Relaxed structures: CsCdF3

Biaxial strain was applied to CsCdF3 in the (001) plane. Positive strain is tensile. The atoms and the rest of the lattice relaxed, so that the only stress is the imposed one.

CsCdF3 (Pm-3m), -2% biaxial strain in the (001) plane, relaxed in r2SCAN (VASP):
{"group": "P4/mmm", "cell": {"a": 4.398, "c": 4.549}, "sites": [["Cd", "1d", 0.5, 0.5, 0.5], ["Cs", "1a", 0, 0, 0], ["F", "1c", 0.5, 0.5, 0], ["F", "2e", 0, 0.5, 0.5]]}

CsCdF3 (Pm-3m), -2% biaxial strain in the (001) plane, relaxed in PBEsol (VASP):
{"group": "P4/mmm", "cell": {"a": 4.382, "c": 4.536}, "sites": [["Cd", "1d", 0.5, 0.5, 0.5], ["Cs", "1a", 0, 0, 0], ["F", "1c", 0.5, 0.5, 0], ["F", "2e", 0, 0.5, 0.5]]}
